Relaxed structures: Sr2HfO4

A uniaxial stress strained Sr2HfO4 along [100]. Positive strain is tensile. Indices refer to the conventional cell of the ordered crystal (I4/mmm). The atoms and the rest of the lattice relaxed, so that the only stress is the imposed one.

Sr2HfO4 (I4/mmm), -2% uniaxial strain along [100], relaxed in PBE (VASP):
{"group": "Immm", "cell": {"a": 4.032, "b": 4.124, "c": 12.898}, "sites": [["Hf", "2a", 0, 0, 0], ["O", "2b", 0, 0.5, 0.5], ["O", "2d", 0, 0.5, 0], ["O", "4i", 0, 0, 0.1637], ["Sr", "4i", 0, 0, 0.3517]]}

Sr2HfO4 (I4/mmm), -1% uniaxial strain along [100], relaxed in PBE (VASP):
{"group": "Immm", "cell": {"a": 4.074, "b": 4.119, "c": 12.862}, "sites": [["Hf", "2a", 0, 0, 0], ["O", "2b", 0, 0.5, 0.5], ["O", "2d", 0, 0.5, 0], ["O", "4i", 0, 0, 0.1638], ["Sr", "4i", 0, 0, 0.352]]}

Sr2HfO4 (I4/mmm), +1% uniaxial strain along [100], relaxed in PBE (VASP):
{"group": "Immm", "cell": {"a": 4.111, "b": 4.156, "c": 12.793}, "sites": [["Hf", "2a", 0, 0, 0], ["O", "2b", 0, 0.5, 0.5], ["O", "2d", 0, 0.5, 0], ["O", "4i", 0, 0, 0.164], ["Sr", "4i", 0, 0, 0.3526]]}

Sr2HfO4 (I4/mmm), +2% uniaxial strain along [100], relaxed in PBE (VASP):
{"group": "Immm", "cell": {"a": 4.106, "b": 4.197, "c": 12.759}, "sites": [["Hf", "2a", 0, 0, 0], ["O", "2b", 0, 0.5, 0.5], ["O", "2d", 0, 0.5, 0], ["O", "4i", 0, 0, 0.1641], ["Sr", "4i", 0, 0, 0.3529]]}

Sr2HfO4 (I4/mmm), +2% uniaxial strain along [100], other dimensions held, relaxed in PBE (VASP):
{"group": "Immm", "cell": {"a": 4.115, "b": 4.197, "c": 12.827}, "sites": [["Hf", "2a", 0, 0, 0], ["O", "2b", 0, 0.5, 0.5], ["O", "2d", 0, 0.5, 0], ["O", "4i", 0, 0, 0.1637], ["Sr", "4i", 0, 0, 0.3527]]}
